Relaxed structures: Sb4OSe4Te

In Sb4OSe4Te, every Sb atom was replaced by As or Bi. Each began in the structure of Sb4OSe4Te, and the atoms and the lattice relaxed within its symmetry.

As4OSe4Te (Cm), held on the lattice of Sb4OSe4Te, relaxed in PBE+D3(BJ) (VASP):
{"group": "Cm", "cell": {"a": 19.728, "b": 3.968, "c": 6.807, "beta": 97.98}, "sites": [["As", "2a", 0.07, 0, 0.7016], ["As", "2a", 0.0909, 0.5, 0.1874], ["As", "2a", 0.3862, 0.5, 0.3387], ["As", "2a", 0.4115, 0, 0.7638], ["O", "2a", 0.363, 0.5, 0.584], ["Se", "2a", 0.1508, 0, 0.3835], ["Se", "2a", 0.1532, 0.5, 0.9028], ["Se", "2a", 0.4813, 0.5, 0.9642], ["Se", "2a", 0.4957, 0, 0.5117], ["Te", "2a", 0.3101, 0, 0.1333]]}
